Crystal record: ZrPb2CGe2 (I-4m2)

ZrPb2CGe2 was built from SnSi2CGe2 (I-4m2; itself made from SiGe by substitution) by replacing Si by Pb, then replacing Sn by Zr.

PBEsol: plane-wave DFT, gave the structure
HSE06: hybrid DFT, relaxed for itself
SevenNet-0: machine-learned potential, relaxed for itself
r2SCAN: meta-GGA DFT, relaxed for itself

Computing times, on virtual CPUs of a shared AMD EPYC server
Method | k-points | One run
PBEsol | 9×9×9 | 51 s on 1 CPU
r2SCAN | 9×9×9 | 52 s on 1 CPU
HSE06 | 7×7×7 | 56 s on 6 CPUs
SevenNet-0 | n/a | under 1 s on 1 CPU
One run is the wall time to compute the 6-atom cell from scratch, at fixed geometry with those k-points, plus any analysis of its bands, orbitals and charges, which differs between methods.

The cell's proportions changed by 60% as it relaxed. A machine-learned potential finds that this structure, once disturbed, distorts and gains at least 309 meV per atom. The formation energy's elemental references include diamond-cubic C. HSE06 tends to make a metal's bands too wide and its moments too large, so a GGA is often nearer to measurement. The density of states is a broadened average over interpolated bands, and can be 20% or more from the value at the Fermi level itself.

data_ZrPb2CGe2
_symmetry_space_group_name_H-M 'I-4m2'
_symmetry_Int_Tables_number 119
_cell_length_a 3.409
_cell_length_b 3.409
_cell_length_c 23.691
_cell_angle_alpha 90
_cell_angle_beta 90
_cell_angle_gamma 90
loop_
_atom_site_label
_atom_site_fract_x
_atom_site_fract_y
_atom_site_fract_z
C1 0.5 0 0.25
Pb1 0 0 0.1885
Ge1 0 0.5 0.0903
Zr1 0 0 0.5

Property | PBEsol | HSE06 | SevenNet-0 | r2SCAN
Formation energy (eV/atom) | 0.741 | 0.804 | 0.788 | 0.731
Volume per atom (Å³) | 22.95 | 23.27 | 25.57 | 23.64
Density of states at E_F (states/eV per atom) | 0.34 | 0.24 | n/a | 0.34
Highest phonon at Γ (cm⁻¹) | 521 | 534 | 439 | 514

It has no band gap in PBEsol, and the states at the Fermi level are mainly Zr d and Ge p. It has none in HSE06 either.

At 0 K, PBEsol finds it unstable, with imaginary vibration at the zone centre (down to 59i cm⁻¹). In PBEsol it is unstable against its elements.